Relaxed structures: FeCoPt

Films of FeCoPt with (11-20) faces were cut to different thicknesses. Each has the bulk's composition, and bare surfaces. The in-plane lattice was held at the bulk's, and all atoms relaxed.

FeCoPt (P-6m2), spin-polarized, relaxed in PBEsol (VASP):
{"group": "P-6m2", "cell": {"a": 4.083, "c": 2.589}, "sites": [["Co", "1c", "1/3", "2/3", 0], ["Fe", "1a", 0, 0, 0], ["Pt", "1f", "2/3", "1/3", 0.5]]}

The (11-20) surface of FeCoPt (P-6m2), 4.1 Å film, spin-polarized, relaxed in r2SCAN (VASP):
6
Lattice="2.6134 0 0 0 7.1577 0 0 0 15.0415" pbc="T T F"
Fe 0 3.654 6.45
Co 0 1.114 6.451
Pt 1.307 5.969 6.706
Pt 1.307 2.39 8.336
Fe 0 0.075 8.592
Co 0 4.693 8.59

The (11-20) surface of FeCoPt (P-6m2), 4.1 Å film, spin-polarized, relaxed in PBEsol (VASP):
6
Lattice="2.5886 0 0 0 7.0722 0 0 0 15.0415" pbc="T T F"
Fe 0 3.606 6.449
Co 0 1.09 6.509
Pt 1.294 5.912 6.685
Pt 1.294 2.376 8.356
Co 0 4.626 8.532
Fe 0 0.07 8.592

The (11-20) surface of FeCoPt (P-6m2), 6.1 Å film, spin-polarized, relaxed in r2SCAN (VASP):
9
Lattice="2.6134 0 0 0 7.1577 0 0 0 17.083" pbc="T T F"
Co 0 1.161 6.45
Fe 0 3.604 6.495
Pt 1.307 5.976 6.58
Fe 0 0.029 8.542
Pt 1.307 2.373 8.542
Co 0 4.745 8.542
Pt 1.307 5.976 10.503
Co 0 1.161 10.633
Fe 0 3.604 10.588

The (11-20) surface of FeCoPt (P-6m2), 6.1 Å film, spin-polarized, relaxed in PBEsol (VASP):
9
Lattice="2.5886 0 0 0 7.0722 0 0 0 17.083" pbc="T T F"
Co 0 1.141 6.509
Fe 0 3.561 6.517
Pt 1.294 5.909 6.596
Fe 0 0.028 8.542
Pt 1.294 2.353 8.542
Co 0 4.685 8.542
Pt 1.294 5.909 10.487
Co 0 1.141 10.574
Fe 0 3.561 10.566

The (11-20) surface of FeCoPt (P-6m2), 8.2 Å film, spin-polarized, relaxed in r2SCAN (VASP):
12
Lattice="2.6134 0 0 0 7.1577 0 0 0 19.1245" pbc="T T F"
Co 0 1.153 6.437
Fe 0 3.614 6.476
Pt 1.307 5.974 6.57
Fe 0 0.011 8.547
Pt 1.307 2.38 8.467
Co 0 4.763 8.536
Co 0 1.184 10.588
Fe 0 3.59 10.578
Pt 1.307 5.959 10.657
Fe 0 0.035 12.649
Pt 1.307 2.395 12.554
Co 0 4.732 12.687

The (11-20) surface of FeCoPt (P-6m2), 8.2 Å film, spin-polarized, relaxed in PBEsol (VASP):
12
Lattice="2.5886 0 0 0 7.0722 0 0 0 19.1245" pbc="T T F"
Co 0 1.128 6.513
Fe 0 3.571 6.507
Pt 1.294 5.911 6.599
Pt 1.294 2.356 8.49
Co 0 4.706 8.547
Fe 0 0.009 8.563
Co 0 1.17 10.578
Fe 0 3.545 10.562
Pt 1.294 5.892 10.634
Pt 1.294 2.375 12.526
Fe 0 0.034 12.617
Co 0 4.664 12.611

The (11-20) surface of FeCoPt (P-6m2), 10.2 Å film, spin-polarized, relaxed in r2SCAN (VASP):
15
Lattice="2.6134 0 0 0 7.1577 0 0 0 21.166" pbc="T T F"
Co 0 1.156 6.422
Fe 0 3.615 6.469
Pt 1.307 5.975 6.554
Fe 0 0.02 8.53
Pt 1.307 2.382 8.455
Co 0 4.763 8.527
Co 0 1.192 10.583
Fe 0 3.556 10.583
Pt 1.307 5.956 10.583
Fe 0 0.02 12.636
Co 0 4.763 12.639
Pt 1.307 2.382 12.711
Pt 1.307 5.975 14.612
Co 0 1.156 14.744
Fe 0 3.615 14.697

The (11-20) surface of FeCoPt (P-6m2), 10.2 Å film, spin-polarized, relaxed in PBEsol (VASP):
15
Lattice="2.5886 0 0 0 7.0722 0 0 0 21.166" pbc="T T F"
Co 0 1.128 6.515
Fe 0 3.571 6.508
Pt 1.294 5.911 6.599
Pt 1.294 2.361 8.497
Co 0 4.702 8.547
Fe 0 0.015 8.561
Co 0 1.19 10.583
Fe 0 3.523 10.583
Pt 1.294 5.882 10.583
Fe 0 0.015 12.605
Co 0 4.702 12.619
Pt 1.294 2.361 12.669
Pt 1.294 5.911 14.567
Co 0 1.128 14.651
Fe 0 3.571 14.658
